Relaxed structures: SbNbSe4

Sheets with different numbers of (100) layers were taken from layered SbNbSe4, stacked as in the bulk. Indices refer to the conventional cell of the ordered crystal (P2/m). Each sheet stands free in vacuum, and its atoms and in-plane lattice relaxed.

A sheet of SbNbSe4 (P2/m), 1 layer, relaxed in PBE+D3(BJ) (GPAW):
6
Lattice="6.7465 0 0 0 3.6664 0 0 0 16.1505" pbc="T T F"
Se 2.289 0 6.537
Se 5.409 1.833 6.492
Sb 0 0 8.075
Nb 3.373 1.833 8.075
Se 4.457 0 9.613
Se 1.338 1.833 9.659

A sheet of SbNbSe4 (P2/m), 2 layers, relaxed in PBE+D3(BJ) (GPAW):
12
Lattice="6.771 0 0 0 3.6635 0 0 0 21.959" pbc="T T F"
Se 5.36 1.832 6.434
Se 2.321 0 6.537
Sb 6.714 0 7.893
Nb 3.292 1.832 8.185
Se 4.474 0 9.603
Se 1.279 1.832 9.613
Se 5.697 1.832 12.346
Se 2.502 0 12.356
Nb 3.684 1.832 13.774
Sb 0.262 0 14.066
Se 4.655 0 15.422
Se 1.617 1.832 15.525
